Orthorhombic AuCoSn2 from first principles

This crystal was derived from AuCuSn2 (Imm2; itself made from AuSn by substitution) by replacing Cu by Co.

Method
We optimised the atoms and lattice with plane-wave LDA in Quantum ESPRESSO, keeping the symmetry. For comparison we relaxed it with the machine-learned potential PET-OMat-S.

Computing times, on virtual CPUs of a shared server
Method | k-points | One run
LDA (Quantum ESPRESSO) | 8×8×8 | 5.4 min on 16 CPUs
PET-OMat-S | n/a | under 1 s on 1 CPU
One run is the wall time to compute the 8-atom cell from scratch, at fixed geometry with those k-points, plus any analysis of its bands, orbitals and charges, which differs between methods.

The density of states is a broadened average over interpolated bands, and can be 20% or more from the value at the Fermi level itself. The properties listed below are for a state with no moment on Co.

Structure
Orthorhombic, Imm2 (No. 44), with a = 4.022 Å, b = 10.487 Å, c = 7.054 Å
Co 4d (0, 0.3743, 0.989)
Sn 4d (0, 0.2376, 0.667), 2a (0, 0, 0.369), 2b (0, 1/2, 0.294)
Au 4d (0, 0.1264, 0.012)

Stability
At 0 K, PET-OMat-S finds no imaginary vibration in a supercell of 64 atoms.

Properties
Property | LDA | PET-OMat-S
Formation energy (eV/atom) | −0.145 | −0.097
Volume per atom (Å³) | 18.59 | 20.12
Bulk modulus (GPa) | n/a | 95
Density of states at E_F (states/eV per atom) | 0.52 | n/a

It has no band gap in LDA.